Crystal record: ZnSc2Hf (P4/mmm)

ZnSc2Hf was modelled from MgSc2Hf (P4/mmm) by replacing Mg by Zn.

The geometry is from r2SCAN (500 eV cutoff) under symmetry constraints. Values from the hybrid HSE06 follow a separate relaxation.

Computing times, on virtual CPUs of a shared AMD EPYC server
Method | k-points | One run
r2SCAN | 12×12×4 | 33 s on 1 CPU
r2SCAN+SOC | 12×12×4 | 78 s on 1 CPU
HSE06 | 10×10×3 | 59 s on 2 CPUs
One run is the wall time to compute the 4-atom cell from scratch, at fixed geometry with those k-points, plus any analysis of its bands, orbitals and charges, which differs between methods.

The plasma energy is the unscreened one, from the bands' slopes on the Fermi surface, which was sampled on a fine grid of its own, and not on the k-mesh. It is not the plasmon's energy, which is shifted by transitions between bands. Among metals that have been measured, Drude fits to optical data mostly come within 10% of such values for simple and noble metals. They are up to about 40% lower for transition metals and their compounds, and lower still for strongly correlated ones. The mean over directions is a root mean square, and can be far from the value in any one direction: here the values in the basal plane and along c differ by a factor of up to 1.9. Spin-orbit coupling can matter with Hf: in tests on metals with 5d elements, it lowered the plasma energy by 5% typically and 17% at most. The resistivity is only the part that phonons cause in a perfect, ordered crystal, by the Boltzmann equation with harmonic phonons and no thermal expansion. In tests, half of 74 compounds measured 1.1 to 2 times r2SCAN's value, or 1.2 to 2.1 times PBEsol's, in part from their defects. A quarter measured more, carbides often several times as much, and a few about a third less than was computed. Spin-orbit coupling is left out, and can matter with Hf: in tests with Ta, W, Re, Ir and Pt, leaving it out put the resistivity 4 to 36% low. With a mean free path under about 3 nm a real metal's resistivity begins to saturate. That is left out, and may be why PBEsol puts titanium's and vanadium's about 25% high. Vanadium's is 60% high in r2SCAN, which makes its coupling too strong. The mean over directions is the inverse of the mean conductivity, and is near a polycrystal's value. HSE06 tends to make a metal's bands too wide and its moments too large, so a GGA is often nearer to measurement.

data_ZnSc2Hf
_symmetry_space_group_name_H-M 'P4/mmm'
_symmetry_Int_Tables_number 123
_cell_length_a 3.211
_cell_length_b 3.211
_cell_length_c 8.112
_cell_angle_alpha 90
_cell_angle_beta 90
_cell_angle_gamma 90
loop_
_atom_site_label
_atom_site_fract_x
_atom_site_fract_y
_atom_site_fract_z
Zn1 0.5 0.5 0
Sc1 0 0 0.2242
Hf1 0.5 0.5 0.5

Method | Formation energy (eV/atom) | Volume per atom (Å³) | Resistivity from phonons at 300 K (mean over directions), in μΩ cm | Drude plasma energy (mean over directions), in eV
r2SCAN | −0.187 | 20.91 | 84.7 | 2.95
HSE06 | −0.176 | 21.32 | n/a | n/a

It has no band gap in r2SCAN, and the states at the Fermi level are mainly Sc d and Hf d. It has none in HSE06 either.

At 0 K, r2SCAN finds no imaginary vibration in a supercell of 128 atoms.